Relaxed structures: Y2ScAlO6

Films of Y2ScAlO6 with (11-20) faces were cut to different thicknesses. Each has the bulk's composition, and bare surfaces. The in-plane lattice was held at the bulk's, and all atoms relaxed.

The (11-20) surface of Y2ScAlO6 (P-6m2), 3.5 Å film, relaxed in PBEsol (VASP):
20
Lattice="11.7322 0 0 0 6.0795 0 0 0 14.755" pbc="T T F"
O 1.734 3.287 6.236
O 9.998 3.287 6.236
O 3.779 0.778 6.398
O 7.953 0.778 6.398
Sc 5.866 0.626 6.522
Al 0 3.459 6.659
O 5.866 4.792 6.671
O 0 5.226 6.857
Y 2.705 5.095 7.011
Y 9.027 5.095 7.011
Y 2.705 2.056 7.744
Y 9.027 2.056 7.744
O 0 2.186 7.898
Al 0 0.419 8.096
O 5.866 1.752 8.084
Sc 5.866 3.665 8.233
O 3.779 3.818 8.357
O 7.953 3.818 8.357
O 1.734 0.247 8.519
O 9.998 0.247 8.519

The (11-20) surface of Y2ScAlO6 (P-6m2), 5.3 Å film, relaxed in PBEsol (VASP):
30
Lattice="11.7322 0 0 0 6.0795 0 0 0 16.51" pbc="T T F"
Sc 5.866 0.733 6.541
O 3.841 0.878 6.468
O 7.891 0.878 6.468
O 1.725 3.112 6.456
O 10.007 3.112 6.456
O 5.866 4.896 6.559
Y 2.674 5.108 6.593
Y 9.058 5.108 6.593
Al 0 3.306 6.805
O 0 5.144 6.756
Al 0 0.123 8.255
O 1.835 0.104 8.255
O 9.897 0.104 8.255
O 5.866 1.869 8.255
Y 2.899 2.038 8.255
Y 8.833 2.038 8.255
O 0 2.097 8.255
Sc 5.866 3.929 8.255
O 3.707 4.131 8.255
O 8.025 4.131 8.255
Al 0 3.306 9.705
O 0 5.144 9.754
Y 2.674 5.108 9.917
Y 9.058 5.108 9.917
Sc 5.866 0.733 9.969
O 3.841 0.878 10.042
O 7.891 0.878 10.042
O 5.866 4.896 9.951
O 1.725 3.112 10.054
O 10.007 3.112 10.054

The (11-20) surface of Y2ScAlO6 (P-6m2), 7.0 Å film, relaxed in PBEsol (VASP):
40
Lattice="11.7322 0 0 0 6.0795 0 0 0 18.265" pbc="T T F"
O 3.829 0.84 6.425
O 7.904 0.84 6.425
O 1.704 3.088 6.444
O 10.028 3.088 6.444
Sc 5.866 0.726 6.502
O 5.866 4.907 6.517
Y 2.606 5.113 6.705
Y 9.127 5.113 6.705
Al 0 3.263 6.888
O 0 5.085 6.901
Y 2.911 2.05 8.066
Y 8.821 2.05 8.066
O 5.866 1.903 8.215
Sc 5.866 3.961 8.203
O 3.779 4.12 8.223
O 7.954 4.12 8.223
O 0 2.089 8.324
Al 0 0.095 8.359
O 1.834 0.12 8.372
O 9.898 0.12 8.372
Al 0 3.135 9.906
O 1.834 3.159 9.893
O 9.898 3.159 9.893
O 0 5.129 9.941
O 3.779 1.08 10.042
O 7.954 1.08 10.042
Sc 5.866 0.922 10.063
O 5.866 4.943 10.051
Y 2.911 5.09 10.199
Y 8.821 5.09 10.199
Al 0 0.223 11.377
O 0 2.045 11.364
Y 2.606 2.073 11.561
Y 9.127 2.073 11.561
O 5.866 1.867 11.748
O 1.704 0.048 11.821
O 10.028 0.048 11.821
Sc 5.866 3.766 11.764
O 3.829 3.88 11.84
O 7.904 3.88 11.84
